Hexagonal BaNi2Al9 from first principles

The starting structure is Materials Project mp-12549.

VASP relaxed the atoms and the lattice in PBE, with PBE PAW potentials (Al, Ni_pv, Ba_sv_GW), a 520 eV cutoff, Gaussian smearing of 0.1 eV and 4×4×7 k-points along the computed cell's own vectors. The spins are collinear and spin–orbit coupling is left out, so no moment has an orbital part. An atom's moment is the part within a sphere round it, so the atoms' moments needn't add up to the cell's.

Computing times, on virtual CPUs of a shared Intel Xeon server
Method | k-points | Work | Runs | Total CPU time
PBE (VASP) | 4×4×7 | 1 cell of 12 atoms, relaxed | 6 | 1.8 h
A total includes any relaxation, mostly from another method's geometry, and further runs for band edges, spin states, other properties or references, whose cells and meshes can differ.

The PBE formation energy is against the pure elements, each relaxed by the same method, and has no fitted corrections. In a test on known compounds, such values lay typically 0.05 eV per atom from measured enthalpies, and over 0.18 in one case of ten. It doesn't show whether the crystal is stable against other compounds.

The crystal is hexagonal (P6/mmm). Its 12-atom cell in fractional coordinates:
a, b, c = 7.944, 7.944, 3.974 Å; α, β, γ = 90°, 90°, 120°
Al 0.5 0 0
Al 0.5 0.5 0
Al 0 0.5 0
Al 0.2132 0.4264 0.5
Al 0.7868 0.2132 0.5
Al 0.4264 0.2132 0.5
Al 0.5736 0.7868 0.5
Al 0.2132 0.7868 0.5
Al 0.7868 0.5736 0.5
Ni 0.6667 0.3333 0
Ni 0.3333 0.6667 0
Ba 0 0 0

Spin moments in μB, in the same order of atoms:
PBE: 0.00 0.00 0.00 0.00 0.00 0.00 0.00 0.00 0.00 0.00 0.00 0.00

Property | Method and value
Net spin moment of the 12-atom cell | PBE gives 0.00 μB
Formation energy | PBE gives −0.374 eV/atom
Volume | PBE gives 18.10 Å³ per atom

In PBE the state given has no atom with a moment of 0.1 μB or more, and no gap or one of under 0.1 eV. Its spins started with sizes of 1.5 μB on Ni. The crystal was first relaxed from a start with parallel spins, and two other patterns of signs were then tried at that geometry. Both ended with much the same moments as the first. An order that wasn't tried may lie lower. The relaxation kept the symmetry of the atoms and their starting spins. Any distortions of under 0.02 Å were then averaged out.